Relaxed structures: PdS

In PdS, one Pd atom in 16 (site 2 of 3) was replaced by Mg or Cd. All runs used one cell of 32 atoms, in which the atoms and the lattice relaxed.

Mg substituting for Pd (site 2 of 3) in PdS (P42/m), 1 in 16, relaxed in HSE06:
{"group": "I-4", "cell": {"a": 9.205, "c": 13.184}, "sites": [["Mg", "2a", 0, 0, 0], ["Pd", "2b", 0, 0, 0.5], ["Pd", "4e", 0, 0, 0.2482], ["Pd", "8g", 0.0986, 0.3583, 0.3749], ["Pd", "8g", 0.106, 0.3642, 0.875], ["Pd", "8g", 0.2466, 0.2516, 0.6254], ["S", "8g", 0.0567, 0.7502, 0.7619], ["S", "8g", 0.0586, 0.7373, 0.9897], ["S", "8g", 0.0606, 0.7502, 0.2584], ["S", "8g", 0.0609, 0.7525, 0.4884]]}

Mg substituting for Pd (site 2 of 3) in PdS (P42/m), 1 in 16, relaxed in PBEsol:
{"group": "I-4", "cell": {"a": 9.134, "c": 13.116}, "sites": [["Mg", "2a", 0, 0, 0], ["Pd", "2b", 0, 0, 0.5], ["Pd", "4e", 0, 0, 0.2495], ["Pd", "8g", 0.0986, 0.3617, 0.3745], ["Pd", "8g", 0.1071, 0.3676, 0.8748], ["Pd", "8g", 0.2469, 0.2524, 0.6254], ["S", "8g", 0.0549, 0.7501, 0.7617], ["S", "8g", 0.0567, 0.7364, 0.99], ["S", "8g", 0.06, 0.7495, 0.2586], ["S", "8g", 0.0603, 0.7523, 0.4883]]}

Mg substituting for Pd (site 2 of 3) in PdS (P42/m), 1 in 16, relaxed in r2SCAN:
{"group": "I-4", "cell": {"a": 9.23, "c": 13.231}, "sites": [["Mg", "2a", 0, 0, 0], ["Pd", "2b", 0, 0, 0.5], ["Pd", "4e", 0, 0, 0.2493], ["Pd", "8g", 0.0982, 0.3601, 0.3748], ["Pd", "8g", 0.106, 0.3654, 0.875], ["Pd", "8g", 0.247, 0.2521, 0.6254], ["S", "8g", 0.0564, 0.7501, 0.7612], ["S", "8g", 0.058, 0.7378, 0.9905], ["S", "8g", 0.0607, 0.7496, 0.2583], ["S", "8g", 0.0611, 0.7524, 0.4887]]}

Mg substituting for Pd (site 2 of 3) in PdS (P42/m), 1 in 16, relaxed in r2SCAN+rVV10:
{"group": "I-4", "cell": {"a": 9.189, "c": 13.187}, "sites": [["Mg", "2a", 0, 0, 0], ["Pd", "2b", 0, 0, 0.5], ["Pd", "4e", 0, 0, 0.2495], ["Pd", "8g", 0.0983, 0.3606, 0.3747], ["Pd", "8g", 0.1061, 0.3659, 0.8749], ["Pd", "8g", 0.2471, 0.2522, 0.6254], ["S", "8g", 0.056, 0.75, 0.761], ["S", "8g", 0.0575, 0.738, 0.9907], ["S", "8g", 0.0604, 0.7495, 0.2582], ["S", "8g", 0.0608, 0.7523, 0.4889]]}

Cd substituting for Pd (site 2 of 3) in PdS (P42/m), 1 in 16, relaxed in HSE06:
{"group": "I-4", "cell": {"a": 9.244, "c": 13.18}, "sites": [["Cd", "2a", 0, 0, 0], ["Pd", "2b", 0, 0, 0.5], ["Pd", "4e", 0, 0, 0.2468], ["Pd", "8g", 0.0962, 0.3573, 0.3745], ["Pd", "8g", 0.1061, 0.3659, 0.8749], ["Pd", "8g", 0.2445, 0.2514, 0.6258], ["S", "8g", 0.0565, 0.7501, 0.7622], ["S", "8g", 0.0603, 0.7305, 0.9892], ["S", "8g", 0.0614, 0.7506, 0.2572], ["S", "8g", 0.0617, 0.7537, 0.4881]]}

Cd substituting for Pd (site 2 of 3) in PdS (P42/m), 1 in 16, relaxed in PBEsol:
{"group": "I-4", "cell": {"a": 9.169, "c": 13.104}, "sites": [["Cd", "2a", 0, 0, 0], ["Pd", "2b", 0, 0, 0.5], ["Pd", "4e", 0, 0, 0.2474], ["Pd", "8g", 0.0967, 0.3609, 0.3741], ["Pd", "8g", 0.107, 0.3692, 0.8747], ["Pd", "8g", 0.2448, 0.2519, 0.6258], ["S", "8g", 0.0548, 0.75, 0.762], ["S", "8g", 0.0584, 0.7306, 0.9895], ["S", "8g", 0.0605, 0.75, 0.2574], ["S", "8g", 0.0608, 0.7534, 0.488]]}

Cd substituting for Pd (site 2 of 3) in PdS (P42/m), 1 in 16, relaxed in r2SCAN:
{"group": "I-4", "cell": {"a": 9.271, "c": 13.217}, "sites": [["Cd", "2a", 0, 0, 0], ["Pd", "2b", 0, 0, 0.5], ["Pd", "4e", 0, 0, 0.2471], ["Pd", "8g", 0.0957, 0.359, 0.3744], ["Pd", "8g", 0.1061, 0.3671, 0.8749], ["Pd", "8g", 0.2448, 0.2519, 0.6258], ["S", "8g", 0.0562, 0.7501, 0.7616], ["S", "8g", 0.0597, 0.731, 0.99], ["S", "8g", 0.0615, 0.75, 0.257], ["S", "8g", 0.062, 0.7536, 0.4884]]}

Cd substituting for Pd (site 2 of 3) in PdS (P42/m), 1 in 16, relaxed in r2SCAN+rVV10:
{"group": "I-4", "cell": {"a": 9.228, "c": 13.17}, "sites": [["Cd", "2a", 0, 0, 0], ["Pd", "2b", 0, 0, 0.5], ["Pd", "4e", 0, 0, 0.2472], ["Pd", "8g", 0.0957, 0.3595, 0.3743], ["Pd", "8g", 0.1063, 0.3675, 0.8749], ["Pd", "8g", 0.2449, 0.252, 0.6258], ["S", "8g", 0.0558, 0.7501, 0.7614], ["S", "8g", 0.0592, 0.7311, 0.9903], ["S", "8g", 0.0612, 0.75, 0.2568], ["S", "8g", 0.0617, 0.7536, 0.4886]]}
